Relaxed structures: TmSb

Films of TmSb with (001) faces were cut to different thicknesses. Each has the bulk's composition, and bare surfaces. The in-plane lattice was held at the bulk's, and all atoms relaxed.

TmSb (Fm-3m), spin-polarized, relaxed in PBEsol (our DFT code):
{"group": "Fm-3m", "cell": {"a": 6.122}, "sites": [["Sb", "4b", 0, 0, 0.5], ["Tm", "4a", 0, 0, 0]]}

TmSb (Fm-3m), spin-polarized, relaxed in r2SCAN (VASP):
{"group": "Fm-3m", "cell": {"a": 6.206}, "sites": [["Sb", "4b", 0, 0, 0.5], ["Tm", "4a", 0, 0, 0]]}

TmSb (Fm-3m), spin-polarized, relaxed in TM (VASP):
{"group": "Fm-3m", "cell": {"a": 6.141}, "sites": [["Sb", "4b", 0, 0, 0.5], ["Tm", "4a", 0, 0, 0]]}

The (001) surface of TmSb (Fm-3m), 12.2 Å film, spin-polarized, relaxed in PBEsol (our DFT code):
8
Lattice="4.3286 0 0 0 4.3286 0 0 0 22.1824" pbc="T T F"
Sb 0 0 6.382
Tm 2.164 2.164 6.581
Tm 0 0 9.49
Sb 2.164 2.164 9.638
Sb 0 0 12.544
Tm 2.164 2.164 12.692
Tm 0 0 15.601
Sb 2.164 2.164 15.8
